Relaxed structures: BaHgOSe

In BaHgOSe, every Hg atom was replaced by Mg, Zn or Cd. Each began in the structure of BaHgOSe, and the atoms and the lattice relaxed within its symmetry.

BaHgOSe (Pm), unstable to distortion according to a learned potential, relaxed in PBE (doubtful: the result may have an error that comes from the set-up or the analysis):
{"group": "Pm", "cell": {"a": 7.208, "b": 3.928, "c": 14.33, "beta": 96.52}, "sites": [["Ba", "1a", 0.2664, 0, 0.3466], ["Ba", "1a", 0.8367, 0, 0.1489], ["Ba", "1b", 0.2426, 0.5, 0.7955], ["Ba", "1b", 0.7238, 0.5, 0.6983], ["Hg", "1a", 0.0857, 0, 0.5846], ["Hg", "1a", 0.6571, 0, 0.9249], ["Hg", "1b", 0.3549, 0.5, 0.0704], ["Hg", "1b", 0.8441, 0.5, 0.3794], ["O", "1a", 0.5282, 0, 0.7807], ["O", "1a", 0.9947, 0, 0.7311], ["O", "1b", 0.0369, 0.5, 0.2723], ["O", "1b", 0.6964, 0.5, 0.0144], ["Se", "1a", 0.1567, 0, 0.9828], ["Se", "1a", 0.7337, 0, 0.485], ["Se", "1b", 0.315, 0.5, 0.5474], ["Se", "1b", 0.5272, 0.5, 0.2376]]}

BaCdOSe (Pm), held on the lattice of BaHgOSe, relaxed in PBE (doubtful: the result may have an error that comes from the set-up or the analysis):
{"group": "Pm", "cell": {"a": 7.212, "b": 3.928, "c": 14.325, "beta": 96.42}, "sites": [["Ba", "1a", 0.278, 0, 0.3506], ["Ba", "1a", 0.8602, 0, 0.1551], ["Ba", "1b", 0.2273, 0.5, 0.7939], ["Ba", "1b", 0.705, 0.5, 0.6956], ["Cd", "1a", 0.0741, 0, 0.5853], ["Cd", "1a", 0.6346, 0, 0.9268], ["Cd", "1b", 0.393, 0.5, 0.0648], ["Cd", "1b", 0.8345, 0.5, 0.376], ["O", "1a", 0.5247, 0, 0.7828], ["O", "1a", 0.9897, 0, 0.7281], ["O", "1b", 0.0393, 0.5, 0.2747], ["O", "1b", 0.6831, 0.5, 0.0069], ["Se", "1a", 0.1829, 0, 0.989], ["Se", "1a", 0.7383, 0, 0.4833], ["Se", "1b", 0.2981, 0.5, 0.5483], ["Se", "1b", 0.5373, 0.5, 0.2387]]}
